Relaxed structures: WTe2

In a sheet of WTe2, a fraction x of the Te atoms was replaced by S. Every composition used one cell of 12 atoms with 8 of these sites, and the atoms and the in-plane lattice relaxed.

A sheet of W2Te3S, relaxed in PBEsol (GPAW):
12
Lattice="3.3398 6.0912 0 -6.6795 0 0 0 0 17.059" pbc="T T F"
Te -3.348 4.254 6.415
Te 0.008 4.254 6.415
Te -1.67 1.26 6.994
S -5.01 1.231 7.443
W 1.67 3.577 8.426
W -1.67 3.658 8.421
W -3.332 5.86 8.61
W -0.007 5.86 8.61
Te -3.3 2.129 10.104
Te -0.04 2.129 10.104
S 1.67 5.206 10.174
Te -1.67 5.236 10.638

A sheet of W4Te3S5, relaxed in PBEsol (GPAW):
12
Lattice="3.2082 6.0239 0 -6.4165 0 0 0 0 16.8798" pbc="T T F"
S 0 4.197 6.741
Te -4.791 1.26 6.826
Te -1.626 1.26 6.826
S -3.208 4.214 6.78
W -1.592 3.574 8.395
W 1.592 3.574 8.395
W -3.208 5.801 8.57
W 0 5.751 8.587
S 0 2.105 9.644
Te -3.208 2.091 10.076
S -1.615 5.167 10.22
S 1.615 5.167 10.22

A sheet of W4TeS7, relaxed in PBEsol (GPAW):
12
Lattice="3.1694 5.7641 0 -6.3387 0 0 0 0 16.7604" pbc="T T F"
Te -1.585 1.159 6.68
S -3.183 3.998 6.695
S 0.013 3.998 6.695
S -4.754 1.169 7.093
W -1.585 3.378 8.337
W 1.585 3.339 8.359
W -3.153 5.59 8.503
W -0.016 5.59 8.503
S -3.153 2.044 9.683
S -0.016 2.044 9.683
S -1.585 4.967 10.18
S 1.585 4.98 10.15
